Relaxed structures: AlSb

In AlSb, one Al atom in 27 was replaced by Co, Ni or As. All runs used one cell of 54 atoms, in which the atoms and the lattice relaxed.

Ni substituting for Al in AlSb (F-43m), 1 in 27, spin-polarized, relaxed in r2SCAN:
{"group": "F-43m", "cell": {"a": 18.486}, "sites": [["Al", "16e", 0.1666, 0.1666, 0.6666], ["Al", "16e", 0.1667, 0.1667, 0.3333], ["Al", "24f", 0, 0, 0.3332], ["Al", "48h", 0.0005, 0.1654, 0.1654], ["Ni", "4a", 0, 0, 0], ["Sb", "4d", 0.25, 0.25, 0.75], ["Sb", "16e", 0.0787, 0.0787, 0.0787], ["Sb", "16e", 0.0833, 0.0833, 0.4167], ["Sb", "24g", 0.0833, 0.25, 0.25], ["Sb", "48h", 0.0833, 0.0833, 0.7503]]}

Ni substituting for Al in AlSb (F-43m), 1 in 27, spin-polarized, relaxed in PBEsol:
{"group": "F-43m", "cell": {"a": 18.417}, "sites": [["Al", "16e", 0.1666, 0.1666, 0.6666], ["Al", "16e", 0.1667, 0.1667, 0.3333], ["Al", "24f", 0, 0, 0.3332], ["Al", "48h", 0.0008, 0.1652, 0.1652], ["Ni", "4a", 0, 0, 0], ["Sb", "4d", 0.25, 0.25, 0.75], ["Sb", "16e", 0.0777, 0.0777, 0.0777], ["Sb", "16e", 0.0833, 0.0833, 0.4167], ["Sb", "24g", 0.0832, 0.25, 0.25], ["Sb", "48h", 0.0833, 0.0833, 0.7505]]}

As substituting for Al in AlSb (F-43m), 1 in 27, relaxed in r2SCAN:
{"group": "F-43m", "cell": {"a": 18.564}, "sites": [["Al", "16e", 0.1667, 0.1667, 0.3333], ["Al", "16e", 0.1667, 0.1667, 0.6667], ["Al", "24f", 0, 0, 0.3334], ["Al", "48h", 0.0005, 0.1672, 0.8328], ["As", "4a", 0, 0, 0], ["Sb", "4d", 0.25, 0.25, 0.75], ["Sb", "16e", 0.0833, 0.0833, 0.4167], ["Sb", "16e", 0.0868, 0.0868, 0.0868], ["Sb", "24g", 0.0833, 0.25, 0.25], ["Sb", "48h", 0.0833, 0.0833, 0.7499]]}

As substituting for Al in AlSb (F-43m), 1 in 27, relaxed in PBEsol:
{"group": "F-43m", "cell": {"a": 18.501}, "sites": [["Al", "16e", 0.1667, 0.1667, 0.3333], ["Al", "16e", 0.1667, 0.1667, 0.6667], ["Al", "24f", 0, 0, 0.3334], ["Al", "48h", 0.0005, 0.1672, 0.8328], ["As", "4a", 0, 0, 0], ["Sb", "4d", 0.25, 0.25, 0.75], ["Sb", "16e", 0.0833, 0.0833, 0.4167], ["Sb", "16e", 0.0865, 0.0865, 0.0865], ["Sb", "24g", 0.0834, 0.25, 0.25], ["Sb", "48h", 0.0834, 0.0834, 0.7499]]}
